Mg4LiAg2 (R-3m)

This crystal was modelled from Mg4PdAg2 (R-3m) by replacing Pd by Li.

The geometry is from r2SCAN (our DFT code, 500 eV cutoff) under symmetry constraints. Values from PBEsol (our DFT code) and the machine-learned potential SevenNet-0 follow a separate relaxation.

Computing times, on virtual CPUs of a shared AMD EPYC server
Method | k-points | One run
r2SCAN (our DFT code) | 10×10×10 | 88 s on 1 CPU
PBEsol (our DFT code) | 10×10×10 | 54 s on 1 CPU
r2SCAN+SOC (our DFT code) | 10×10×10 | 87 s on 2 CPUs
TASK (VASP) | 10×10×10 | not given
HSEsol+SOC (our DFT code) | 8×8×8 | 2.8 min on 16 CPUs
HSE06 (our DFT code) | 8×8×8 | 38 s on 8 CPUs
SevenNet-0 | n/a | under 1 s on 1 CPU
One run is the wall time to compute the 7-atom cell from scratch, at fixed geometry with those k-points, plus any analysis of its bands, orbitals and charges, which differs between methods.

The resistivity is only the part that phonons cause in a perfect, ordered crystal, by the Boltzmann equation with harmonic phonons and no thermal expansion. In tests, half of 74 compounds measured 1.1 to 2 times r2SCAN's value, or 1.2 to 2.1 times PBEsol's, in part from their defects. A quarter measured more, carbides often several times as much, and a few about a third less than was computed. The mean over directions is the inverse of the mean conductivity, and is near a polycrystal's value.

Formation energy (eV/atom): r2SCAN gives −0.131, PBEsol gives −0.157, SevenNet-0 gives −0.153
Volume per atom (Å³): r2SCAN gives 20.04, PBEsol gives 19.72, SevenNet-0 gives 20.67
Resistivity from phonons at 300 K (mean over directions), in μΩ cm: r2SCAN gives 7.18, PBEsol gives 7.09
Bulk modulus (GPa): PBEsol gives 48, SevenNet-0 gives 38

It has no band gap in r2SCAN. It has none in HSEsol+SOC or HSE06 either.

At 0 K, r2SCAN finds no imaginary vibration in a supercell of 448 atoms.

The crystal is trigonal (R-3m). Its primitive cell in POSCAR format:
Mg4LiAg2
1.0
-2.3472 4.0654 0
2.3472 4.0654 0
-2.3472 -1.3551 -7.3496
Mg Li Ag
4 1 2
Direct
0.1305 0.7391 0.6086
0.8695 0.2609 0.3914
0.3859 0.2281 0.8422
0.6141 0.7719 0.1578
0 0 0
0.2568 0.4863 0.2295
0.7432 0.5137 0.7705